Relaxed structures: Hf2ZrTi5N8

The amount of W in Hf2ZrTi5N8 was varied, by putting it in place of one Ti atom (site 5 of 5) in cells of 48 and 16 atoms. In each cell the atoms and the lattice relaxed.

W substituting for Ti (site 5 of 5) in Hf2ZrTi5N8 (R3m), 6.67% W, relaxed in r2SCAN:
48
Lattice="-4.6325 -2.6746 0.0003 -0.0002 -5.3487 0.0001 1.5433 0.891 20.0811" pbc="T T T"
Ti -3.08 -5.352 0.161
Ti -1.543 -2.666 0.161
Ti -0.005 -0.003 0.169
N -1.545 -4.455 1.369
N -3.089 -1.784 1.37
N 0.001 -1.785 1.369
Ti -3.088 -3.568 2.558
Ti -0.002 -3.564 2.557
Ti -1.548 -0.894 2.567
N -3.089 -5.349 3.761
N -1.545 -2.675 3.761
N 0 0 3.76
Ti -1.543 -4.455 4.959
Ti -3.088 -1.783 4.96
Ti 0.003 -1.783 4.959
N -3.089 -3.566 6.154
N 0 -3.567 6.154
N -1.544 -0.891 6.152
Ti -0.001 -0.001 7.338
Ti -3.09 -5.35 7.351
Ti -1.546 -2.676 7.351
N -1.548 -4.456 8.562
N -3.085 -1.781 8.562
N -0.001 -1.786 8.562
Hf -3.097 -3.562 9.87
Hf -0.001 -3.575 9.87
Hf -1.536 -0.887 9.87
N -3.089 -5.35 11.234
N -1.545 -2.674 11.234
N -0.001 0 11.238
Hf -1.534 -4.464 12.592
Hf -3.1 -1.79 12.594
Hf 0 -1.77 12.592
N -3.032 -3.6 13.886
N -0.002 -3.5 13.886
N -1.6 -0.924 13.886
W 0 0 15.018
Ti -3.091 -5.347 15.149
Ti -1.544 -2.677 15.148
N -1.559 -4.449 16.296
N -3.074 -1.775 16.292
N 0 -1.8 16.296
Zr -3.103 -3.557 17.691
Zr 0 -3.583 17.691
Zr -1.533 -0.885 17.689
N -3.089 -5.349 19.053
N -1.545 -2.675 19.053
N -0.002 -0.001 19.079

W substituting for Ti (site 5 of 5) in Hf2ZrTi5N8 (R3m), 6.67% W, relaxed in PBEsol:
48
Lattice="-4.6008 -2.6563 0.0004 -0.0004 -5.3119 0.0002 1.5323 0.8846 19.9614" pbc="T T T"
Ti -3.059 -5.315 0.171
Ti -1.532 -2.647 0.17
Ti -0.005 -0.003 0.174
N -1.534 -4.425 1.363
N -3.068 -1.771 1.364
N 0.001 -1.772 1.363
Ti -3.067 -3.542 2.538
Ti -0.001 -3.541 2.538
Ti -1.536 -0.887 2.546
N -3.067 -5.312 3.735
N -1.534 -2.656 3.735
N 0 0 3.735
Ti -1.534 -4.425 4.927
Ti -3.067 -1.771 4.928
Ti 0.001 -1.771 4.927
N -3.068 -3.542 6.108
N -0.001 -3.542 6.108
N -1.534 -0.886 6.108
Ti -3.069 -5.312 7.294
Ti -1.534 -2.658 7.294
Ti 0 0 7.284
N -1.536 -4.426 8.493
N -3.066 -1.77 8.492
N -0.001 -1.773 8.492
Hf -3.075 -3.539 9.813
Hf -0.002 -3.549 9.813
Hf -1.529 -0.883 9.81
N -3.069 -5.313 11.162
N -1.535 -2.657 11.162
N -0.001 -0.001 11.164
Hf -1.529 -4.431 12.507
Hf -3.074 -1.775 12.509
Hf -0.002 -1.764 12.507
N -3.037 -3.561 13.823
N -0.002 -3.506 13.823
N -1.567 -0.904 13.824
Ti -3.07 -5.309 15.041
Ti -1.532 -2.659 15.041
W -0.004 -0.002 15.016
N -1.558 -4.414 16.209
N -3.045 -1.758 16.206
N -0.001 -1.798 16.209
Zr -3.075 -3.538 17.587
Zr -0.001 -3.55 17.587
Zr -1.528 -0.882 17.585
N -3.068 -5.313 18.951
N -1.534 -2.656 18.95
N -0.001 -0.001 18.958

W substituting for Ti (site 5 of 5) in Hf2ZrTi5N8 (R3m), 6.67% W, relaxed in HSE06:
48
Lattice="-4.6102 -2.6617 -0.0007 -0.0003 -5.3229 -0.0004 1.5391 0.8886 19.9979" pbc="T T T"
Ti -3.046 -5.338 0.15
Ti -1.536 -2.63 0.151
Ti -0.023 -0.014 0.18
N -1.539 -4.435 1.363
N -3.072 -1.774 1.363
N 0 -1.777 1.363
Ti -3.064 -3.557 2.537
Ti -0.003 -3.536 2.538
Ti -1.55 -0.895 2.59
N -3.077 -5.321 3.74
N -1.536 -2.666 3.741
N 0.003 0.002 3.739
Ti -1.543 -4.417 4.926
Ti -3.073 -1.774 4.921
Ti 0.013 -1.789 4.927
N -3.074 -3.547 6.119
N 0.001 -3.55 6.119
N -1.534 -0.886 6.115
Ti -3.077 -5.323 7.323
Ti -1.539 -2.664 7.323
Ti 0.005 0.003 7.285
N -1.538 -4.434 8.496
N -3.069 -1.772 8.497
N 0.001 -1.776 8.497
Hf 0.001 -3.562 9.821
Hf -3.085 -3.541 9.821
Hf -1.522 -0.879 9.815
N -3.072 -5.324 11.189
N -1.537 -2.66 11.189
N 0 0 11.201
Hf -1.523 -4.443 12.545
Hf -3.086 -1.782 12.549
Hf 0.001 -1.758 12.545
N -3.007 -3.587 13.844
N 0 -3.471 13.844
N -1.601 -0.925 13.845
W -0.002 -0.001 14.953
Ti -3.07 -5.318 15.102
Ti -1.53 -2.661 15.103
N -1.56 -4.418 16.237
N -3.046 -1.758 16.226
N 0.004 -1.804 16.237
Zr 0.004 -3.579 17.626
Zr -3.098 -3.53 17.626
Zr -1.514 -0.874 17.624
N -3.072 -5.322 18.983
N -1.535 -2.661 18.983
N 0.003 0.002 19.017

W substituting for Ti (site 5 of 5) in Hf2ZrTi5N8 (R3m), 20% W, relaxed in r2SCAN:
16
Lattice="1.542 2.6709 0 -1.542 2.6709 0 0 -1.7806 20.2139" pbc="T T T"
Ti 0 0 0.194
N 0 3.561 1.397
Ti 0 1.781 2.591
N 0 0 3.789
Ti 0 3.561 4.995
N 0 1.781 6.188
Ti 0 0 7.37
N 0 3.561 8.601
Hf 0 1.781 9.919
N 0 0 11.284
Hf 0 3.561 12.612
N 0 1.781 13.926
W 0 0 15.215
N 0 3.561 16.45
Zr 0 1.781 17.862
N 0 0 19.21

W substituting for Ti (site 5 of 5) in Hf2ZrTi5N8 (R3m), 20% W, relaxed in PBEsol:
16
Lattice="1.5312 2.6521 0 -1.5312 2.6521 0 0 -1.768 20.1089" pbc="T T T"
Ti 0 0 0.199
N 0 3.536 1.393
Ti 0 1.768 2.58
N 0 0 3.768
Ti 0 3.536 4.963
N 0 1.768 6.147
Ti 0 0 7.325
N 0 3.536 8.535
Hf 0 1.768 9.86
N 0 0 11.217
Hf 0 3.536 12.54
N 0 1.768 13.875
W 0 0 15.143
N 0 3.536 16.369
Zr 0 1.768 17.779
N 0 0 19.124

W substituting for Ti (site 5 of 5) in Hf2ZrTi5N8 (R3m), 20% W, relaxed in HSE06:
16
Lattice="1.5351 2.659 0 -1.5351 2.659 0 0 -1.7726 20.1123" pbc="T T T"
Ti 0 0 0.186
N 0 3.545 1.383
Ti 0 1.773 2.56
N 0 0 3.762
Ti 0 3.545 4.965
N 0 1.773 6.145
Ti 0 0 7.336
N 0 3.545 8.54
Hf 0 1.773 9.87
N 0 0 11.241
Hf 0 3.545 12.573
N 0 1.773 13.868
W 0 0 15.154
N 0 3.545 16.393
Zr 0 1.773 17.76
N 0 0 19.107
